Relaxed structures: Nb2W3C2N3

Biaxial strain was applied to Nb2W3C2N3 in the (010) plane. Positive strain is tensile. Indices refer to the conventional cell of the ordered crystal (Pm). The atoms and the rest of the lattice relaxed, so that the only stress is the imposed one.

Nb2W3C2N3 (Pm), +1% biaxial strain in the (010) plane, relaxed in LDA (VASP):
{"group": "Pm", "cell": {"a": 5.074, "b": 2.807, "c": 7.747, "beta": 109.06}, "sites": [["C", "1a", 0.1296, 0, 0.6042], ["C", "1a", 0.3409, 0, 0.0013], ["N", "1a", 0.5392, 0, 0.4005], ["N", "1a", 0.7293, 0, 0.7957], ["N", "1a", 0.9277, 0, 0.2], ["Nb", "1b", 0.2003, 0.5, 0.4002], ["Nb", "1b", 0.9983, 0.5, 0.9985], ["W", "1b", 0.3988, 0.5, 0.8], ["W", "1b", 0.6026, 0.5, 0.1997], ["W", "1b", 0.8, 0.5, 0.6]]}

Nb2W3C2N3 (Pm), +2% biaxial strain in the (010) plane, relaxed in LDA (VASP):
{"group": "Pm", "cell": {"a": 5.124, "b": 2.796, "c": 7.824, "beta": 109.06}, "sites": [["C", "1a", 0.1294, 0, 0.6045], ["C", "1a", 0.3412, 0, 0.0012], ["N", "1a", 0.5396, 0, 0.4005], ["N", "1a", 0.7291, 0, 0.7955], ["N", "1a", 0.9274, 0, 0.2], ["Nb", "1b", 0.2002, 0.5, 0.4004], ["Nb", "1b", 0.9984, 0.5, 0.9984], ["W", "1b", 0.3987, 0.5, 0.8], ["W", "1b", 0.6027, 0.5, 0.1996], ["W", "1b", 0.8, 0.5, 0.5999]]}

Nb2W3C2N3 (Pm), +3% biaxial strain in the (010) plane, relaxed in LDA (VASP):
{"group": "Pm", "cell": {"a": 5.174, "b": 2.786, "c": 7.901, "beta": 109.06}, "sites": [["C", "1a", 0.1293, 0, 0.6048], ["C", "1a", 0.3415, 0, 0.0012], ["N", "1a", 0.5399, 0, 0.4005], ["N", "1a", 0.729, 0, 0.7953], ["N", "1a", 0.927, 0, 0.2], ["Nb", "1b", 0.2001, 0.5, 0.4006], ["Nb", "1b", 0.9984, 0.5, 0.9983], ["W", "1b", 0.3986, 0.5, 0.8001], ["W", "1b", 0.6027, 0.5, 0.1994], ["W", "1b", 0.8001, 0.5, 0.5998]]}

Nb2W3C2N3 (Pm), +3% biaxial strain in the (010) plane, other dimensions held, relaxed in LDA (VASP):
{"group": "Pm", "cell": {"a": 5.174, "b": 2.819, "c": 7.901, "beta": 109.06}, "sites": [["C", "1a", 0.1293, 0, 0.6048], ["C", "1a", 0.3415, 0, 0.0012], ["N", "1a", 0.5399, 0, 0.4006], ["N", "1a", 0.7291, 0, 0.7953], ["N", "1a", 0.9269, 0, 0.1999], ["Nb", "1b", 0.2001, 0.5, 0.4007], ["Nb", "1b", 0.9984, 0.5, 0.9982], ["W", "1b", 0.3985, 0.5, 0.8001], ["W", "1b", 0.6027, 0.5, 0.1994], ["W", "1b", 0.8002, 0.5, 0.5999]]}
